Relaxed structures: La3Al2Sn2

Films of La3Al2Sn2 with (100) faces were cut to different thicknesses. Each has the bulk's composition, and bare surfaces. Indices refer to the conventional cell of the ordered crystal (Immm). The in-plane lattice was held at the bulk's, and all atoms relaxed.

La3Al2Sn2 (Immm), relaxed in r2SCAN:
{"group": "Immm", "cell": {"a": 4.412, "b": 4.697, "c": 19.85}, "sites": [["Al", "4i", 0, 0, 0.4365], ["La", "2a", 0, 0, 0], ["La", "4j", 0, 0.5, 0.3163], ["Sn", "4j", 0, 0.5, 0.1439]]}

La3Al2Sn2 (Immm), relaxed in PBEsol:
{"group": "Immm", "cell": {"a": 4.384, "b": 4.567, "c": 19.698}, "sites": [["Al", "4i", 0, 0, 0.4364], ["La", "2a", 0, 0, 0], ["La", "4j", 0, 0.5, 0.3148], ["Sn", "4j", 0, 0.5, 0.1436]]}

The (100) surface of La3Al2Sn2 (Immm), 4.4 Å film, relaxed in r2SCAN:
14
Lattice="19.8506 0 0 0 4.6972 0 0 0 15.1923" pbc="T T F"
Al 1.295 2.349 6.129
Al 18.555 2.349 6.129
La 3.759 0 6.324
La 16.091 0 6.324
Sn 7.132 0 6.825
Sn 12.719 0 6.825
La 9.925 2.349 7.097
La 0 0 8.096
Sn 2.793 2.349 8.367
Sn 17.057 2.349 8.367
La 6.166 2.349 8.869
La 13.685 2.349 8.869
Al 8.63 0 9.063
Al 11.221 0 9.063

The (100) surface of La3Al2Sn2 (Immm), 4.4 Å film, relaxed in PBEsol:
14
Lattice="19.6982 0 0 0 4.5667 0 0 0 15.1923" pbc="T T F"
Al 1.303 2.283 6.118
Al 18.396 2.283 6.118
La 3.757 0 6.333
La 15.941 0 6.333
Sn 7.088 0 6.814
Sn 12.61 0 6.814
La 9.849 2.283 7.105
La 0 0 8.088
Sn 2.761 2.283 8.378
Sn 16.937 2.283 8.378
La 6.092 2.283 8.86
La 13.606 2.283 8.86
Al 8.547 0 9.074
Al 11.152 0 9.074

The (100) surface of La3Al2Sn2 (Immm), 6.6 Å film, relaxed in r2SCAN:
21
Lattice="19.8506 0 0 0 4.6972 0 0 0 17.3847" pbc="T T F"
La 3.667 0 6.426
Sn 7.259 0 6.386
Sn 12.592 0 6.386
La 16.184 0 6.426
Al 1.315 2.349 6.504
La 9.925 2.349 6.501
Al 18.535 2.349 6.504
La 0 0 8.692
Al 8.64 0 8.692
Al 11.211 0 8.692
Sn 3.014 2.349 8.692
La 6.339 2.349 8.692
La 13.511 2.349 8.692
Sn 16.836 2.349 8.692
Al 1.315 2.349 10.88
La 9.925 2.349 10.883
Al 18.535 2.349 10.88
La 3.667 0 10.958
Sn 7.259 0 10.999
Sn 12.592 0 10.999
La 16.184 0 10.958

The (100) surface of La3Al2Sn2 (Immm), 6.6 Å film, relaxed in PBEsol:
21
Lattice="19.6982 0 0 0 4.5667 0 0 0 17.3847" pbc="T T F"
Sn 7.199 0 6.393
Sn 12.499 0 6.393
La 3.706 0 6.47
La 15.992 0 6.47
Al 1.315 2.283 6.526
La 9.849 2.283 6.549
Al 18.384 2.283 6.526
La 0 0 8.692
Al 8.575 0 8.692
Al 11.123 0 8.692
Sn 2.983 2.283 8.692
La 6.24 2.283 8.692
La 13.458 2.283 8.692
Sn 16.715 2.283 8.692
La 9.849 2.283 10.836
La 3.706 0 10.915
La 15.992 0 10.915
Al 1.315 2.283 10.858
Al 18.384 2.283 10.858
Sn 7.199 0 10.992
Sn 12.499 0 10.992

The (100) surface of La3Al2Sn2 (Immm), 8.8 Å film, relaxed in r2SCAN:
28
Lattice="19.8506 0 0 0 4.6972 0 0 0 19.577" pbc="T T F"
La 3.612 0 6.307
La 16.238 0 6.307
Al 1.325 2.349 6.274
Al 18.525 2.349 6.274
Sn 7.272 0 6.465
Sn 12.579 0 6.465
La 9.925 2.349 6.723
La 0 0 8.53
Sn 2.894 2.349 8.564
La 6.304 2.349 8.636
La 13.546 2.349 8.636
Sn 16.956 2.349 8.564
Al 8.63 0 8.814
Al 11.221 0 8.814
Al 1.295 2.349 10.763
Al 18.555 2.349 10.763
La 3.621 0 10.941
La 16.23 0 10.941
Sn 7.031 0 11.013
Sn 12.82 0 11.013
La 9.925 2.349 11.047
La 0 0 12.854
Sn 2.653 2.349 13.112
Sn 17.197 2.349 13.112
Al 8.6 0 13.303
Al 11.251 0 13.303
La 6.313 2.349 13.27
La 13.537 2.349 13.27

The (100) surface of La3Al2Sn2 (Immm), 8.8 Å film, relaxed in PBEsol:
28
Lattice="19.6982 0 0 0 4.5667 0 0 0 19.577" pbc="T T F"
Al 1.329 2.283 6.278
Al 18.369 2.283 6.278
La 3.676 0 6.36
La 16.023 0 6.36
Sn 7.215 0 6.488
Sn 12.483 0 6.488
La 9.849 2.283 6.748
La 0 0 8.535
Sn 2.857 2.283 8.567
Sn 16.842 2.283 8.567
La 6.206 2.283 8.705
La 13.492 2.283 8.705
Al 8.571 0 8.821
Al 11.128 0 8.821
Al 1.278 2.283 10.756
Al 18.42 2.283 10.756
La 3.643 0 10.872
La 16.055 0 10.872
Sn 6.992 0 11.01
Sn 12.706 0 11.01
La 9.849 2.283 11.042
La 0 0 12.829
Sn 2.634 2.283 13.089
Sn 17.064 2.283 13.089
La 6.174 2.283 13.217
La 13.525 2.283 13.217
Al 8.52 0 13.299
Al 11.179 0 13.299

The (100) surface of La3Al2Sn2 (Immm), 11.0 Å film, relaxed in r2SCAN:
35
Lattice="19.8506 0 0 0 4.6972 0 0 0 21.7694" pbc="T T F"
Al 1.31 2.349 6.342
Al 18.54 2.349 6.342
La 3.567 0 6.38
Sn 7.256 0 6.363
Sn 12.595 0 6.363
La 16.283 0 6.38
La 9.925 2.349 6.584
La 6.297 2.349 8.547
La 13.554 2.349 8.547
Sn 2.85 2.349 8.639
Sn 17.001 2.349 8.639
La 0 0 8.667
Al 8.638 0 8.691
Al 11.212 0 8.691
La 3.66 0 10.885
Sn 7.055 0 10.885
Sn 12.796 0 10.885
La 16.191 0 10.885
Al 1.275 2.349 10.885
La 9.925 2.349 10.885
Al 18.576 2.349 10.885
La 0 0 13.102
Al 8.638 0 13.079
Al 11.212 0 13.079
Sn 2.85 2.349 13.13
Sn 17.001 2.349 13.13
La 6.297 2.349 13.222
La 13.554 2.349 13.222
La 9.925 2.349 15.186
La 3.567 0 15.389
Sn 7.256 0 15.407
Sn 12.595 0 15.407
La 16.283 0 15.389
Al 1.31 2.349 15.427
Al 18.54 2.349 15.427

The (100) surface of La3Al2Sn2 (Immm), 11.0 Å film, relaxed in PBEsol:
35
Lattice="19.6982 0 0 0 4.5667 0 0 0 21.7694" pbc="T T F"
Al 1.319 2.283 6.346
Al 18.38 2.283 6.346
Sn 7.213 0 6.385
Sn 12.485 0 6.385
La 3.634 0 6.46
La 16.064 0 6.46
La 9.849 2.283 6.601
La 6.201 2.283 8.591
La 13.497 2.283 8.591
La 0 0 8.683
Al 8.574 0 8.706
Al 11.124 0 8.706
Sn 2.809 2.283 8.656
Sn 16.889 2.283 8.656
La 3.654 0 10.885
Sn 6.99 0 10.885
Sn 12.708 0 10.885
La 16.044 0 10.885
Al 1.26 2.283 10.885
La 9.849 2.283 10.885
Al 18.439 2.283 10.885
La 0 0 13.086
Al 8.574 0 13.063
Al 11.124 0 13.063
Sn 2.809 2.283 13.113
Sn 16.889 2.283 13.113
La 6.201 2.283 13.179
La 13.497 2.283 13.179
La 9.849 2.283 15.168
La 3.634 0 15.309
La 16.064 0 15.309
Sn 7.213 0 15.384
Sn 12.485 0 15.384
Al 1.319 2.283 15.424
Al 18.38 2.283 15.424
